Relaxed structures: AgGaS2

In AgGaS2, one Ga atom in 8 was replaced by Fe, Cu or Te. All runs used one cell of 32 atoms, in which the atoms and the lattice relaxed.

Fe substituting for Ga in AgGaS2 (I-42d), 1 in 8, spin-polarized, relaxed in r2SCAN:
{"group": "I-4", "cell": {"a": 8.124, "c": 20.823}, "sites": [["Ag", "4e", 0, 0, 0.2485], ["Ag", "4f", 0, 0.5, 0.0019], ["Ag", "8g", 0.2431, 0.2513, 0.1262], ["Fe", "2c", 0, 0.5, 0.25], ["Ga", "2a", 0, 0, 0], ["Ga", "2b", 0, 0, 0.5], ["Ga", "2d", 0, 0.5, 0.75], ["Ga", "8g", 0.2468, 0.252, 0.8753], ["S", "8g", 0.0166, 0.2319, 0.938], ["S", "8g", 0.0172, 0.7307, 0.6874], ["S", "8g", 0.0208, 0.2294, 0.437], ["S", "8g", 0.0247, 0.7296, 0.1881]]}

Fe substituting for Ga in AgGaS2 (I-42d), 1 in 8, spin-polarized, relaxed in PBEsol:
{"group": "I-4", "cell": {"a": 7.977, "c": 20.973}, "sites": [["Ag", "4e", 0, 0, 0.2478], ["Ag", "4f", 0, 0.5, 0.0014], ["Ag", "8g", 0.2424, 0.2506, 0.1265], ["Fe", "2c", 0, 0.5, 0.25], ["Ga", "2a", 0, 0, 0], ["Ga", "2b", 0, 0, 0.5], ["Ga", "2d", 0, 0.5, 0.75], ["Ga", "8g", 0.2474, 0.251, 0.8749], ["S", "8g", 0.0132, 0.2354, 0.9377], ["S", "8g", 0.0134, 0.7348, 0.6876], ["S", "8g", 0.0166, 0.2334, 0.4369], ["S", "8g", 0.021, 0.7305, 0.1889]]}

Cu substituting for Ga in AgGaS2 (I-42d), 1 in 8, spin-polarized, relaxed in r2SCAN:
{"group": "I-4", "cell": {"a": 8.091, "c": 20.852}, "sites": [["Ag", "4e", 0, 0, 0.2445], ["Ag", "4f", 0, 0.5, 0.0024], ["Ag", "8g", 0.2434, 0.2473, 0.1258], ["Cu", "2c", 0, 0.5, 0.25], ["Ga", "2a", 0, 0, 0], ["Ga", "2b", 0, 0, 0.5], ["Ga", "2d", 0, 0.5, 0.75], ["Ga", "8g", 0.2477, 0.7515, 0.1263], ["S", "8g", 0.0171, 0.7324, 0.6877], ["S", "8g", 0.0189, 0.2331, 0.9383], ["S", "8g", 0.0192, 0.2296, 0.4365], ["S", "8g", 0.02, 0.7294, 0.1884]]}

Cu substituting for Ga in AgGaS2 (I-42d), 1 in 8, spin-polarized, relaxed in PBEsol (doubtful):
{"group": "I-4", "cell": {"a": 7.918, "c": 21.175}, "sites": [["Ag", "4e", 0, 0, 0.2441], ["Ag", "4f", 0, 0.5, 0.0018], ["Ag", "8g", 0.2464, 0.2465, 0.1254], ["Cu", "2c", 0, 0.5, 0.25], ["Ga", "2a", 0, 0, 0], ["Ga", "2b", 0, 0, 0.5], ["Ga", "2d", 0, 0.5, 0.75], ["Ga", "8g", 0.2455, 0.7505, 0.1265], ["S", "8g", 0.0136, 0.7298, 0.1884], ["S", "8g", 0.0148, 0.7372, 0.6882], ["S", "8g", 0.0148, 0.2336, 0.4364], ["S", "8g", 0.0165, 0.2367, 0.9381]]}

Te substituting for Ga in AgGaS2 (I-42d), 1 in 8, spin-polarized, relaxed in r2SCAN:
32
Lattice="-5.6942 5.8385 -0.0417 5.6365 5.7805 -0.1252 0.052 5.9701 -10.7614" pbc="T T T"
Ag 0.112 6.097 -10.678
S -1.469 13.694 -9.823
S 1.547 10.37 -9.589
S -3.952 10.315 -9.468
S -1.636 7.435 -9.345
Te -2.064 11.491 -8.413
Ga 2.766 11.734 -8.212
Ag 0.013 14.819 -8.079
Ag 0.381 8.721 -8.027
S 1.189 12.815 -6.918
S 4.084 10.493 -6.806
S 1.414 6.881 -6.723
S -1.31 10.005 -6.483
Ag 2.629 8.739 -5.627
Ga -0.099 5.938 -5.373
Ga -0.012 11.544 -5.384
Ag -3.145 8.653 -5.343
S 4.42 7.287 -4.266
S 1.055 4.418 -4.046
S -1.305 7.356 -4.021
S 1.274 10.233 -4.036
Ag 2.769 5.923 -2.934
Ga -0.054 2.895 -2.754
Ga -0.054 8.835 -2.799
Ag -2.727 5.895 -2.514
S -1.443 10.207 -1.586
S 1.318 7.487 -1.52
S -1.466 4.036 -1.351
S -4.287 7.603 -1.438
Ga 2.807 3.162 -0.243
Ag -0.162 5.895 -0.169
Ga 2.77 8.577 -0.158

Te substituting for Ga in AgGaS2 (I-42d), 1 in 8, spin-polarized, relaxed in PBEsol (doubtful):
32
Lattice="-5.6041 5.7435 -0.0325 5.5307 5.6702 -0.1142 0.0404 5.8453 -10.7937" pbc="T T T"
Ag 0.114 5.921 -10.696
S -1.387 13.48 -9.844
S 1.465 10.137 -9.583
S -3.875 10.165 -9.472
S -1.574 7.274 -9.386
Te -1.95 11.32 -8.407
Ga 2.703 11.499 -8.22
Ag 0.023 14.613 -8.119
Ag 0.249 8.563 -8.018
S 1.114 12.601 -6.947
S 1.388 6.772 -6.813
S 4 10.245 -6.805
S -1.325 9.772 -6.486
Ag 2.565 8.548 -5.63
Ga -0.087 5.84 -5.404
Ag -3.127 8.46 -5.36
Ga -0.04 11.319 -5.381
S 4.29 7.152 -4.274
S 1.089 4.337 -4.068
S -1.335 7.212 -4.036
S 1.275 10.019 -4.049
Ag 2.706 5.831 -2.903
Ga -0.052 2.846 -2.762
Ga -0.074 8.661 -2.787
Ag -2.728 5.797 -2.543
S -1.43 10.069 -1.573
S 1.268 7.299 -1.485
S -1.452 4.015 -1.369
S -4.234 7.429 -1.413
Ga 2.746 3.106 -0.234
Ag -0.183 5.757 -0.093
Ga 2.711 8.435 -0.136
